Relaxed structures: TiV3O8

In TiV3O8, a fraction x of the V atoms was replaced by Ta. Every composition used one cell of 12 atoms with 3 of these sites, and the atoms and the lattice relaxed.

TiTaV2O8 (P2/m), spin-polarized, unstable to distortion according to a learned potential, relaxed in PBE (SIESTA):
{"group": "P2/m", "cell": {"a": 4.659, "b": 2.997, "c": 9.316, "beta": 90.67}, "sites": [["O", "2m", 0.303, 0, 0.1534], ["O", "2m", 0.3087, 0, 0.6516], ["O", "2n", 0.1931, 0.5, 0.4025], ["O", "2n", 0.1991, 0.5, 0.9012], ["Ta", "1a", 0, 0, 0], ["Ti", "1c", 0, 0, 0.5], ["V", "2n", 0.4896, 0.5, 0.263]]}

TiTa2VO8 (P2/m), spin-polarized, relaxed in PBE (SIESTA):
{"group": "P2/m", "cell": {"a": 4.735, "b": 3.04, "c": 9.496, "beta": 91.0}, "sites": [["O", "2m", 0.2986, 0, 0.8451], ["O", "2m", 0.3064, 0, 0.3507], ["O", "2n", 0.1923, 0.5, 0.5972], ["O", "2n", 0.2046, 0.5, 0.1004], ["Ta", "2n", 0.4959, 0.5, 0.2457], ["Ti", "1c", 0, 0, 0.5], ["V", "1a", 0, 0, 0]]}

TiTa3O8 (P2/m), spin-polarized, relaxed in PBE (SIESTA):
{"group": "P2/m", "cell": {"a": 4.87, "b": 2.965, "c": 9.744, "beta": 90.53}, "sites": [["O", "2m", 0.2913, 0, 0.853], ["O", "2m", 0.2946, 0, 0.3537], ["O", "2n", 0.1994, 0.5, 0.6011], ["O", "2n", 0.2117, 0.5, 0.1038], ["Ta", "1a", 0, 0, 0], ["Ta", "2n", 0.4911, 0.5, 0.7412], ["Ti", "1c", 0, 0, 0.5]]}
